Relaxed structures: Ca2Pt3ZnSi4

One point defect at a time was put into Ca2Pt3ZnSi4: Si vacancy (site 3 of 3); Zn-on-Si antisite (site 3 of 3); Si interstitial. The perfect cell has 40 atoms. Its lattice was held, and the atoms relaxed.

Ca2Pt3ZnSi4 (P-4m2), relaxed in r2SCAN:
{"group": "P-4m2", "cell": {"a": 4.163, "c": 10.05}, "sites": [["Ca", "2g", 0, 0.5, 0.2503], ["Pt", "1a", 0, 0, 0], ["Pt", "2g", 0, 0.5, 0.6237], ["Si", "1c", 0.5, 0.5, 0.5], ["Si", "1d", 0, 0, 0.5], ["Si", "2g", 0, 0.5, 0.8629], ["Zn", "1b", 0.5, 0.5, 0]]}

Ca2Pt3ZnSi4 (P-4m2), relaxed in PBEsol:
{"group": "P-4m2", "cell": {"a": 4.141, "c": 10.018}, "sites": [["Ca", "2g", 0, 0.5, 0.2501], ["Pt", "1a", 0, 0, 0], ["Pt", "2g", 0, 0.5, 0.6243], ["Si", "1c", 0.5, 0.5, 0.5], ["Si", "1d", 0, 0, 0.5], ["Si", "2g", 0, 0.5, 0.8629], ["Zn", "1b", 0.5, 0.5, 0]]}

A neutral Si vacancy (site 3 of 3) in Ca2Pt3ZnSi4 (P-4m2), 40-atom cell, relaxed in r2SCAN:
39
Lattice="8.3266 0 0 0 -8.3266 0 -4.1633 -4.1633 -10.05" pbc="T T T"
Pt 0 -12.384 -9.978
Pt 4.163 -12.428 -10.047
Pt 0 -8.432 -9.978
Pt 4.163 -8.388 -10.047
Si -2.11 -8.294 -8.698
Si 2.11 -8.294 -8.698
Si -2.11 -4.195 -8.698
Si 2.11 -4.195 -8.698
Ca 0 -10.408 -7.579
Ca 4.163 -6.245 -7.641
Ca 4.163 -10.408 -7.485
Ca 0 -6.245 -7.389
Pt -2.06 -8.329 -6.286
Pt 2.06 -8.329 -6.286
Pt -2.06 -4.161 -6.286
Pt 2.06 -4.161 -6.286
Si 4.163 -8.226 -5.08
Si 4.163 -4.263 -5.08
Si 0 -8.41 -4.986
Si 2.134 -6.245 -5.03
Si 6.193 -6.245 -5.03
Si 0 -4.079 -4.986
Si -1.952 -2.082 -5.007
Si 1.952 -2.082 -5.007
Pt 4.163 -2.082 -4.082
Pt 0 -6.245 -3.872
Pt 4.163 -6.245 -3.713
Pt 0 -2.082 -3.568
Ca 2.118 -8.346 -2.518
Ca 6.209 -8.346 -2.518
Ca 2.118 -4.144 -2.518
Ca 6.209 -4.144 -2.518
Si 0 -6.245 -1.464
Si 4.163 -6.245 -1.345
Si 0 -2.082 -1.14
Zn 2.03 -6.245 -0.02
Zn 6.296 -6.245 -0.02
Zn 2.657 -2.082 -0.017
Zn 5.669 -2.082 -0.017

A neutral Si vacancy (site 3 of 3) in Ca2Pt3ZnSi4 (P-4m2), 40-atom cell, relaxed in PBEsol:
39
Lattice="8.2815 -0.0005 0 0.0005 -8.2815 0 -4.1405 -4.1405 -10.0183" pbc="T T T"
Pt 4.141 -12.345 -10.008
Pt 4.141 -8.359 -10.008
Pt 0.001 -12.302 -9.946
Pt 0 -8.402 -9.946
Si -2.094 -8.233 -8.671
Si 2.096 -8.233 -8.671
Si -2.095 -4.189 -8.671
Si 2.095 -4.189 -8.671
Ca 4.141 -6.211 -7.598
Ca 0.001 -10.352 -7.539
Ca 4.141 -10.352 -7.467
Ca 0 -6.211 -7.384
Pt -2.052 -8.294 -6.271
Pt 2.053 -8.294 -6.272
Pt -2.052 -4.128 -6.272
Pt 2.053 -4.129 -6.271
Si 4.141 -8.217 -5.058
Si 4.141 -4.206 -5.058
Si 0.001 -8.357 -4.974
Si 2.108 -6.211 -5.027
Si 6.174 -6.211 -5.027
Si 0 -4.066 -4.974
Si -1.97 -2.07 -4.977
Si 1.97 -2.07 -4.977
Pt 4.141 -2.071 -3.967
Pt 0 -6.211 -3.845
Pt 4.141 -6.211 -3.727
Pt 0 -2.07 -3.558
Ca 2.097 -8.294 -2.509
Ca 6.185 -8.294 -2.509
Ca 2.097 -4.129 -2.509
Ca 6.185 -4.129 -2.509
Si 0 -6.211 -1.455
Si 4.141 -6.211 -1.364
Si 0 -2.07 -1.118
Zn 2.656 -2.071 -0.069
Zn 5.626 -2.071 -0.069
Zn 2.033 -6.211 -0.02
Zn 6.249 -6.212 -0.02

A neutral Zn-on-Si antisite (site 3 of 3) in Ca2Pt3ZnSi4 (P-4m2), 40-atom cell, relaxed in r2SCAN:
40
Lattice="8.3266 0 0 0 -8.3266 0 -4.1633 -4.1633 -10.05" pbc="T T T"
Pt 0 -12.323 -9.967
Pt 0 -8.493 -9.967
Zn -2.168 -6.245 -10.005
Zn 2.168 -6.245 -10.005
Si -2.088 -8.31 -8.673
Si 2.088 -8.31 -8.673
Si -2.088 -4.18 -8.673
Si 2.088 -4.18 -8.673
Ca 0 -6.245 -7.568
Ca 0 -10.408 -7.485
Ca 4.163 -10.408 -7.538
Ca 4.163 -6.245 -7.508
Pt -2.077 -8.33 -6.276
Pt 2.077 -8.33 -6.276
Pt -2.077 -4.16 -6.276
Pt 2.077 -4.16 -6.276
Si -2.073 -10.408 -5.029
Si 2.073 -10.408 -5.029
Si 0 -8.317 -5.027
Si 4.163 -8.317 -5.048
Si -2.071 -6.245 -5.042
Si 2.071 -6.245 -5.042
Si 0 -4.173 -5.027
Si 4.163 -4.173 -5.048
Pt 0 -6.245 -3.78
Pt 4.163 -6.245 -3.805
Pt 0 -2.082 -3.791
Pt 4.163 -2.082 -3.847
Ca 2.084 -8.331 -2.53
Ca 6.243 -8.331 -2.53
Ca 2.084 -4.159 -2.53
Ca 6.243 -4.159 -2.53
Si 0 -6.245 -1.387
Si 4.163 -6.245 -1.419
Si 0 -2.082 -1.396
Zn 4.163 -2.082 -1.277
Pt 0 -8.303 -0.009
Zn 2.08 -6.245 -0.016
Zn 6.247 -6.245 -0.016
Pt 0 -4.187 -0.009

A neutral Zn-on-Si antisite (site 3 of 3) in Ca2Pt3ZnSi4 (P-4m2), 40-atom cell, relaxed in PBEsol:
40
Lattice="8.2815 -0.0005 0 0.0005 -8.2815 0 -4.1405 -4.1405 -10.0183" pbc="T T T"
Zn -2.136 -6.211 -9.977
Zn 2.136 -6.212 -9.977
Pt 0.001 -12.265 -9.938
Pt 0.001 -8.439 -9.938
Si -2.079 -8.267 -8.645
Si 2.08 -8.267 -8.645
Si -2.079 -4.155 -8.645
Si 2.079 -4.156 -8.645
Ca 0.001 -10.352 -7.466
Ca 4.141 -10.352 -7.513
Ca 0 -6.211 -7.543
Ca 4.141 -6.211 -7.49
Pt -2.064 -8.285 -6.262
Pt 2.065 -8.286 -6.262
Pt -2.065 -4.136 -6.262
Pt 2.065 -4.137 -6.262
Si -2.058 -10.352 -5.013
Si 2.059 -10.352 -5.013
Si 0 -8.276 -5.008
Si 4.141 -8.272 -5.034
Si -2.061 -6.211 -5.027
Si 2.062 -6.211 -5.027
Si 4.141 -4.151 -5.034
Si 0 -4.146 -5.008
Pt 0 -6.211 -3.764
Pt 4.141 -6.211 -3.787
Pt 0 -2.07 -3.764
Pt 4.141 -2.071 -3.829
Ca 2.074 -8.285 -2.52
Ca 6.209 -8.285 -2.52
Ca 2.074 -4.137 -2.52
Ca 6.208 -4.138 -2.52
Si 0 -6.211 -1.383
Si 4.141 -6.211 -1.413
Si 0 -2.07 -1.381
Zn 4.141 -2.071 -1.286
Pt 0.001 -8.26 -0.008
Zn 2.069 -6.211 -0.015
Zn 6.214 -6.211 -0.015
Pt 0 -4.162 -0.008

A neutral Si interstitial in Ca2Pt3ZnSi4 (P-4m2), 40-atom cell, relaxed in r2SCAN:
41
Lattice="8.3266 0 0 0 -8.3266 0 -4.1633 -4.1633 -10.05" pbc="T T T"
Zn -2.044 -10.408 -10.023
Zn -1.951 -6.245 -9.985
Zn 2.13 -6.245 -10.009
Si 2.146 -8.338 -8.739
Si 2.146 -4.152 -8.739
Si -2.034 -8.331 -8.639
Si -2.034 -4.159 -8.639
Ca 0.052 -10.408 -7.601
Ca 4.213 -10.408 -7.604
Ca 0.046 -6.245 -7.563
Ca 4.214 -6.245 -7.565
Pt 2.109 -8.32 -6.357
Pt 2.109 -4.17 -6.357
Pt -2.002 -8.356 -6.246
Pt -2.002 -4.134 -6.246
Si 2.159 -10.408 -5.203
Si 4.183 -8.319 -5.124
Si -2.038 -6.245 -5.098
Si 2.091 -6.245 -5.125
Si 4.183 -4.171 -5.124
Si 0.091 -8.348 -5.043
Si 0.091 -4.142 -5.043
Si 6.222 -2.082 -5.02
Pt 4.146 -6.245 -3.88
Pt 4.063 -2.082 -3.855
Pt 0.064 -6.245 -3.816
Si 0.208 -2.082 -3.736
Ca 2.136 -8.31 -2.57
Ca 2.136 -4.179 -2.57
Pt 6.452 -2.082 -2.562
Ca 6.223 -7.882 -2.518
Ca 6.223 -4.608 -2.518
Si 0.085 -6.245 -1.373
Si 4.114 -6.245 -1.382
Si 4.231 -2.082 -1.434
Si 0.153 -2.082 -1.295
Pt 0.114 -8.316 -0.024
Zn 6.255 -6.245 -0.002
Pt 0.114 -4.174 -0.024
Pt 4.152 -4.123 -0.036
Pt 4.152 -0.04 -0.036

A neutral Si interstitial in Ca2Pt3ZnSi4 (P-4m2), 40-atom cell, relaxed in PBEsol:
41
Lattice="8.2815 -0.0005 0 0.0005 -8.2815 0 -4.1405 -4.1405 -10.0183" pbc="T T T"
Zn -2.037 -10.352 -9.988
Zn 2.118 -6.211 -9.977
Zn -1.929 -6.211 -9.948
Si 2.13 -8.295 -8.715
Si 2.129 -4.128 -8.715
Si -2.023 -8.287 -8.611
Si -2.023 -4.135 -8.611
Ca 0.051 -10.352 -7.579
Ca 4.193 -10.352 -7.578
Ca 0.044 -6.211 -7.54
Ca 4.193 -6.211 -7.542
Pt 2.098 -8.271 -6.348
Pt 2.097 -4.152 -6.348
Pt -1.99 -8.309 -6.233
Pt -1.99 -4.113 -6.233
Si 2.15 -10.352 -5.2
Si 4.161 -8.274 -5.107
Si -2.029 -6.211 -5.077
Si 2.075 -6.211 -5.111
Si 4.16 -4.148 -5.107
Si 0.091 -8.301 -5.025
Si 0.091 -4.121 -5.025
Si 6.207 -2.071 -5.003
Pt 4.117 -6.211 -3.857
Pt 0.061 -6.211 -3.793
Pt 4.047 -2.07 -3.841
Si 0.227 -2.071 -3.716
Ca 2.122 -8.27 -2.561
Ca 2.122 -4.153 -2.561
Ca 6.182 -7.838 -2.509
Ca 6.183 -4.585 -2.509
Pt 6.428 -2.071 -2.55
Si 0.082 -6.211 -1.372
Si 4.084 -6.211 -1.382
Si 4.204 -2.07 -1.432
Si 0.168 -2.071 -1.28
Pt 0.108 -8.267 -0.022
Zn 6.219 -6.212 -0.008
Pt 0.108 -4.156 -0.022
Pt 4.131 -4.106 -0.037
Pt 4.131 -0.035 -0.037
